Relaxed structures: Sc2MnGeTe5

One point defect at a time was put into Sc2MnGeTe5: Mn vacancy; Te vacancy (site 3 of 5). The perfect cell has 36 atoms. Its lattice was held, and the atoms relaxed.

A neutral Mn vacancy in Sc2MnGeTe5 (P3m1), 36-atom cell, spin-polarized, relaxed in rev-vdW-DF2 (VASP):
{"group": "P3m1", "cell": {"a": 8.25, "c": 16.938}, "sites": [["Ge", "1b", "1/3", "2/3", 0.9165], ["Ge", "3d", 0.3302, 0.1651, 0.9052], ["Mn", "3d", 0.5023, 0.0046, 0.1074], ["Sc", "1c", "2/3", "1/3", 0.305], ["Sc", "1c", "2/3", "1/3", 0.6863], ["Sc", "3d", 0.1654, 0.3308, 0.3093], ["Sc", "3d", 0.1676, 0.3352, 0.6842], ["Te", "1a", 0, 0, 0.4022], ["Te", "1a", 0, 0, 0.795], ["Te", "1b", "1/3", "2/3", 0.1982], ["Te", "1b", "1/3", "2/3", 0.5904], ["Te", "1c", "2/3", "1/3", 0.0069], ["Te", "3d", 0.0001, 0.5, 0.3999], ["Te", "3d", 0.0003, 0.5002, 0.794], ["Te", "3d", 0.1686, 0.3372, 0.0087], ["Te", "3d", 0.3323, 0.1662, 0.1978], ["Te", "3d", 0.3333, 0.1667, 0.592]]}

A neutral Te vacancy (site 3 of 5) in Sc2MnGeTe5 (P3m1), 36-atom cell, spin-polarized, relaxed in rev-vdW-DF2 (VASP):
{"group": "P3m1", "cell": {"a": 8.25, "c": 16.938}, "sites": [["Ge", "1a", 0, 0, 0.9037], ["Ge", "3d", 0.5007, 0.0013, 0.9041], ["Mn", "1c", "2/3", "1/3", 0.1024], ["Mn", "3d", 0.1699, 0.3399, 0.1028], ["Sc", "1b", "1/3", "2/3", 0.309], ["Sc", "1b", "1/3", "2/3", 0.6856], ["Sc", "3d", 0.3334, 0.1667, 0.685], ["Sc", "3d", 0.3453, 0.1726, 0.3088], ["Te", "1a", 0, 0, 0.5939], ["Te", "1b", "1/3", "2/3", 0.0069], ["Te", "1c", "2/3", "1/3", 0.4048], ["Te", "1c", "2/3", "1/3", 0.7966], ["Te", "3d", 0.0003, 0.5001, 0.1974], ["Te", "3d", 0.0007, 0.5004, 0.594], ["Te", "3d", 0.1633, 0.3267, 0.3967], ["Te", "3d", 0.1671, 0.3341, 0.7986], ["Te", "3d", 0.3271, 0.1635, 0.012]]}
